Relaxed structures: SnZnSe2

One point defect at a time was put into SnZnSe2: Se vacancy (4-fold site); H interstitial; O interstitial. The perfect cell has 32 atoms. Its lattice was held, and the atoms relaxed.

A neutral Se vacancy (4-fold site) in SnZnSe2 (Pmmn), 32-atom cell, relaxed in r2SCAN:
{"group": "Fmm2", "cell": {"a": 8.413, "b": 16.828, "c": 24.643}, "sites": [["Se", "4a", 0, 0, 0.9936], ["Se", "8b", 0.25, 0.25, 0.1371], ["Se", "8c", 0, 0.1251, 0.237], ["Se", "8c", 0, 0.1253, 0.737], ["Se", "8c", 0, 0.2443, 0.4926], ["Se", "8d", 0.2497, 0, 0.1354], ["Se", "16e", 0.2487, 0.1237, 0.3816], ["Sn", "8b", 0.25, 0.25, 0.2468], ["Sn", "8c", 0, 0.1249, 0.127], ["Sn", "8c", 0, 0.1258, 0.6274], ["Sn", "8d", 0.2493, 0, 0.2453], ["Zn", "8b", 0.25, 0.25, 0.4373], ["Zn", "8c", 0, 0.1113, 0.4412], ["Zn", "8c", 0, 0.1225, 0.9364], ["Zn", "8d", 0.2258, 0, 0.4403]]}

A neutral Se vacancy (4-fold site) in SnZnSe2 (Pmmn), 32-atom cell, relaxed in PBEsol:
{"group": "Fmm2", "cell": {"a": 8.329, "b": 16.58, "c": 23.593}, "sites": [["Se", "4a", 0, 0, 0.3778], ["Se", "8b", 0.25, 0.25, 0.2412], ["Se", "8c", 0, 0.1252, 0.1346], ["Se", "8c", 0, 0.1252, 0.633], ["Se", "8c", 0, 0.2438, 0.8785], ["Se", "8d", 0.2496, 0, 0.7449], ["Se", "16e", 0.2483, 0.1241, 0.9969], ["Sn", "8b", 0.25, 0.25, 0.1258], ["Sn", "8c", 0, 0.125, 0.2502], ["Sn", "8c", 0, 0.1262, 0.7483], ["Sn", "8d", 0.2492, 0, 0.1292], ["Zn", "8b", 0.25, 0.25, 0.4373], ["Zn", "8c", 0, 0.1098, 0.9331], ["Zn", "8c", 0, 0.1236, 0.439], ["Zn", "8d", 0.2298, 0, 0.934]]}

A neutral H interstitial in SnZnSe2 (Pmmn), 32-atom cell, relaxed in r2SCAN:
{"group": "Fmm2", "cell": {"a": 8.413, "b": 16.828, "c": 24.643}, "sites": [["H", "4a", 0, 0, 0.6934], ["Se", "4a", 0, 0, 0.0073], ["Se", "4a", 0, 0, 0.5054], ["Se", "8b", 0.25, 0.25, 0.3656], ["Se", "8c", 0, 0.1264, 0.2531], ["Se", "8c", 0, 0.1278, 0.769], ["Se", "8c", 0, 0.2495, 0.505], ["Se", "8d", 0.2488, 0, 0.8575], ["Se", "16e", 0.2493, 0.1261, 0.6194], ["Sn", "8b", 0.25, 0.25, 0.2558], ["Sn", "8c", 0, 0.1212, 0.3617], ["Sn", "8c", 0, 0.1228, 0.8784], ["Sn", "8d", 0.2113, 0, 0.7406], ["Zn", "8b", 0.25, 0.25, 0.0614], ["Zn", "8c", 0, 0.1248, 0.5625], ["Zn", "8c", 0, 0.126, 0.0633], ["Zn", "8d", 0.248, 0, 0.5633]]}

A neutral H interstitial in SnZnSe2 (Pmmn), 32-atom cell, relaxed in PBEsol:
{"group": "Fmm2", "cell": {"a": 8.329, "b": 16.58, "c": 23.593}, "sites": [["H", "4a", 0, 0, 0.1869], ["Se", "4a", 0, 0, 0.3736], ["Se", "4a", 0, 0, 0.8708], ["Se", "8b", 0.25, 0.25, 0.0059], ["Se", "8c", 0, 0.1249, 0.6248], ["Se", "8c", 0, 0.1284, 0.108], ["Se", "8c", 0, 0.2493, 0.3738], ["Se", "8d", 0.2488, 0, 0.0148], ["Se", "16e", 0.249, 0.1263, 0.2521], ["Sn", "8b", 0.25, 0.25, 0.1211], ["Sn", "8c", 0, 0.1219, 0.5107], ["Sn", "8c", 0, 0.1228, 0.9936], ["Sn", "8d", 0.2153, 0, 0.1366], ["Zn", "8b", 0.25, 0.25, 0.3142], ["Zn", "8c", 0, 0.1244, 0.3123], ["Zn", "8c", 0, 0.1263, 0.8112], ["Zn", "8d", 0.2471, 0, 0.3119]]}

A neutral O interstitial in SnZnSe2 (Pmmn), 32-atom cell, spin-polarized, relaxed in r2SCAN:
{"group": "Fmm2", "cell": {"a": 8.413, "b": 16.828, "c": 24.643}, "sites": [["O", "4a", 0, 0, 0.6639], ["Se", "4a", 0, 0, 0.0017], ["Se", "4a", 0, 0, 0.5204], ["Se", "8b", 0.25, 0.25, 0.365], ["Se", "8c", 0, 0.122, 0.7631], ["Se", "8c", 0, 0.1265, 0.2551], ["Se", "8c", 0, 0.2473, 0.0024], ["Se", "8d", 0.2374, 0, 0.3746], ["Se", "16e", 0.2282, 0.1304, 0.1205], ["Sn", "8b", 0.25, 0.25, 0.2525], ["Sn", "8c", 0, 0.1165, 0.3596], ["Sn", "8c", 0, 0.1224, 0.8732], ["Sn", "8d", 0.2059, 0, 0.7212], ["Zn", "8b", 0.25, 0.25, 0.0555], ["Zn", "8c", 0, 0.0863, 0.6059], ["Zn", "8c", 0, 0.1267, 0.0528], ["Zn", "8d", 0.2334, 0, 0.064]]}

A neutral O interstitial in SnZnSe2 (Pmmn), 32-atom cell, spin-polarized, relaxed in PBEsol:
{"group": "Fmm2", "cell": {"a": 8.329, "b": 16.58, "c": 23.593}, "sites": [["O", "4a", 0, 0, 0.2096], ["Se", "4a", 0, 0, 0.3592], ["Se", "4a", 0, 0, 0.8774], ["Se", "8b", 0.25, 0.25, 0.0066], ["Se", "8c", 0, 0.126, 0.1118], ["Se", "8c", 0, 0.126, 0.6236], ["Se", "8c", 0, 0.2482, 0.8777], ["Se", "8d", 0.2422, 0, 0.5061], ["Se", "16e", 0.2273, 0.132, 0.7523], ["Sn", "8b", 0.25, 0.25, 0.1246], ["Sn", "8c", 0, 0.1193, 0.5131], ["Sn", "8c", 0, 0.1248, 0.9964], ["Sn", "8d", 0.2126, 0, 0.1472], ["Zn", "8b", 0.25, 0.25, 0.3213], ["Zn", "8c", 0, 0.0862, 0.2688], ["Zn", "8c", 0, 0.1272, 0.8226], ["Zn", "8d", 0.2342, 0, 0.8113]]}
